Crystal record: LaCeB6C6 (R3m)

LaCeB6C6 was derived from LaB3C3 (R3m; itself made from LaB6 by substitution) by replacing 50% of the La by Y in an ordered pattern, then replacing Y by Ce.

Structure relaxed by PBEsol in the program GPAW.

Computing times, on virtual CPUs of a shared server
Method | k-points | One run
PBEsol (GPAW) | 7×7×7 | 4.5 min on 2 CPUs
One run is the wall time to compute the 14-atom cell from scratch, at fixed geometry with those k-points, plus any analysis of its bands, orbitals and charges, which differs between methods.

A machine-learned potential finds that this structure, once disturbed, distorts and gains at least 38 meV per atom. The density of states is a broadened average over interpolated bands, and can be 20% or more from the value at the Fermi level itself. The orbitals' densities at the program's own Fermi level add up to more than the PBEsol density of states. Two such values in three are over 10% too low, and some by half. The formation energy's elemental references include diamond-cubic C.

Formation energy (eV/atom): PBEsol gives −0.094
Volume per atom (Å³): PBEsol gives 9.62
Density of states within 0.4 eV of E_F (states/eV per atom): PBEsol gives 0.53

It has no band gap in PBEsol, and the states at the Fermi level are mainly Ce f and C p. The machine-learned potential MACE-MPA-0 has no result, as it relaxes the crystal to another structure.

The crystal is trigonal (R3m). Its primitive cell in fractional coordinates:
a, b, c = 5.48, 5.48, 5.48 Å; α, β, γ = 67.37°, 112.63°, 112.63°
B 0.8917 0.4445 0.1083
B 0.3921 0.9433 0.6079
B 0.5555 0.1083 0.1083
B 0.0567 0.6079 0.6079
B 0.8917 0.1083 0.4445
B 0.3921 0.6079 0.9433
C 0.5706 0.9955 0.4294
C 0.0709 0.4913 0.9291
C 0.0045 0.4294 0.4294
C 0.5087 0.9291 0.9291
C 0.5706 0.4294 0.9955
C 0.0709 0.9291 0.4913
Ce 0.0108 0.9892 0.9892
La 0.5132 0.4868 0.4868